Relaxed structures: LiYBr4

A uniaxial stress strained LiYBr4 along [010]. Positive strain is tensile. Indices refer to the conventional cell of the ordered crystal (P2/m). On the hexagonal axes of the simpler crystal in which Li and Y aren't told apart, [010] is of the type <11-20>. The atoms and the rest of the lattice relaxed, so that the only stress is the imposed one.

LiYBr4 (P2/m), relaxed in rev-vdW-DF2 (Quantum ESPRESSO):
{"group": "P2/m", "cell": {"a": 6.674, "b": 4.061, "c": 6.869, "beta": 108.9}, "sites": [["Br", "2m", 0.2556, 0, 0.7435], ["Br", "2n", 0.2348, 0.5, 0.237], ["Li", "1a", 0, 0, 0], ["Y", "1f", 0, 0.5, 0.5]]}

LiYBr4 (P2/m), -1% uniaxial strain along [010], relaxed in HSE06+D3 (VASP):
{"group": "P2/m", "cell": {"a": 6.845, "b": 4.033, "c": 6.943, "beta": 108.63}, "sites": [["Br", "2m", 0.2492, 0, 0.7386], ["Br", "2n", 0.2239, 0.5, 0.2355], ["Li", "1a", 0, 0, 0], ["Y", "1f", 0, 0.5, 0.5]]}

LiYBr4 (P2/m), -1% uniaxial strain along [010], relaxed in rev-vdW-DF2 (Quantum ESPRESSO):
{"group": "P2/m", "cell": {"a": 6.699, "b": 4.022, "c": 6.887, "beta": 109.04}, "sites": [["Br", "2m", 0.2568, 0, 0.7448], ["Br", "2n", 0.234, 0.5, 0.2379], ["Li", "1a", 0, 0, 0], ["Y", "1f", 0, 0.5, 0.5]]}

LiYBr4 (P2/m), -1% uniaxial strain along [010], relaxed in r2SCAN+D3(BJ) (VASP):
{"group": "P2/m", "cell": {"a": 6.677, "b": 4.018, "c": 6.856, "beta": 109.1}, "sites": [["Br", "2m", 0.2557, 0, 0.7465], ["Br", "2n", 0.2337, 0.5, 0.237], ["Li", "1a", 0, 0, 0], ["Y", "1f", 0, 0.5, 0.5]]}

LiYBr4 (P2/m), +1% uniaxial strain along [010], relaxed in HSE06+D3 (VASP):
{"group": "P2/m", "cell": {"a": 6.775, "b": 4.114, "c": 6.896, "beta": 107.72}, "sites": [["Br", "2m", 0.2462, 0, 0.7343], ["Br", "2n", 0.2261, 0.5, 0.2317], ["Li", "1a", 0, 0, 0], ["Y", "1f", 0, 0.5, 0.5]]}

LiYBr4 (P2/m), +1% uniaxial strain along [010], relaxed in rev-vdW-DF2 (Quantum ESPRESSO):
{"group": "P2/m", "cell": {"a": 6.648, "b": 4.103, "c": 6.85, "beta": 108.71}, "sites": [["Br", "2m", 0.2542, 0, 0.7421], ["Br", "2n", 0.2356, 0.5, 0.236], ["Li", "1a", 0, 0, 0], ["Y", "1f", 0, 0.5, 0.5]]}

LiYBr4 (P2/m), +1% uniaxial strain along [010], relaxed in r2SCAN+D3(BJ) (VASP):
{"group": "P2/m", "cell": {"a": 6.627, "b": 4.099, "c": 6.818, "beta": 108.76}, "sites": [["Br", "2m", 0.2531, 0, 0.7439], ["Br", "2n", 0.2354, 0.5, 0.2351], ["Li", "1a", 0, 0, 0], ["Y", "1f", 0, 0.5, 0.5]]}

LiYBr4 (P2/m), +2% uniaxial strain along [010], relaxed in HSE06+D3 (VASP):
{"group": "P2/m", "cell": {"a": 6.745, "b": 4.155, "c": 6.875, "beta": 107.44}, "sites": [["Br", "2m", 0.2447, 0, 0.7329], ["Br", "2n", 0.2272, 0.5, 0.2305], ["Li", "1a", 0, 0, 0], ["Y", "1f", 0, 0.5, 0.5]]}

LiYBr4 (P2/m), +2% uniaxial strain along [010], relaxed in rev-vdW-DF2 (Quantum ESPRESSO):
{"group": "P2/m", "cell": {"a": 6.62, "b": 4.144, "c": 6.831, "beta": 108.5}, "sites": [["Br", "2m", 0.253, 0, 0.7407], ["Br", "2n", 0.2365, 0.5, 0.2348], ["Li", "1a", 0, 0, 0], ["Y", "1f", 0, 0.5, 0.5]]}

LiYBr4 (P2/m), +2% uniaxial strain along [010], relaxed in r2SCAN+D3(BJ) (VASP):
{"group": "P2/m", "cell": {"a": 6.596, "b": 4.14, "c": 6.801, "beta": 108.58}, "sites": [["Br", "2m", 0.2519, 0, 0.7426], ["Br", "2n", 0.2363, 0.5, 0.234], ["Li", "1a", 0, 0, 0], ["Y", "1f", 0, 0.5, 0.5]]}

LiYBr4 (P2/m), +2% uniaxial strain along [010], other dimensions held, relaxed in HSE06+D3 (VASP):
{"group": "P2/m", "cell": {"a": 6.813, "b": 4.155, "c": 6.912, "beta": 108.16}, "sites": [["Br", "2m", 0.2438, 0, 0.7347], ["Br", "2n", 0.2248, 0.5, 0.2335], ["Li", "1a", 0, 0, 0], ["Y", "1f", 0, 0.5, 0.5]]}

LiYBr4 (P2/m), +2% uniaxial strain along [010], other dimensions held, relaxed in rev-vdW-DF2 (Quantum ESPRESSO):
{"group": "P2/m", "cell": {"a": 6.676, "b": 4.144, "c": 6.864, "beta": 108.91}, "sites": [["Br", "2m", 0.252, 0, 0.7413], ["Br", "2n", 0.2343, 0.5, 0.2367], ["Li", "1a", 0, 0, 0], ["Y", "1f", 0, 0.5, 0.5]]}

LiYBr4 (P2/m), +2% uniaxial strain along [010], other dimensions held, relaxed in r2SCAN+D3(BJ) (VASP):
{"group": "P2/m", "cell": {"a": 6.653, "b": 4.14, "c": 6.836, "beta": 108.93}, "sites": [["Br", "2m", 0.2509, 0, 0.7429], ["Br", "2n", 0.2341, 0.5, 0.2358], ["Li", "1a", 0, 0, 0], ["Y", "1f", 0, 0.5, 0.5]]}
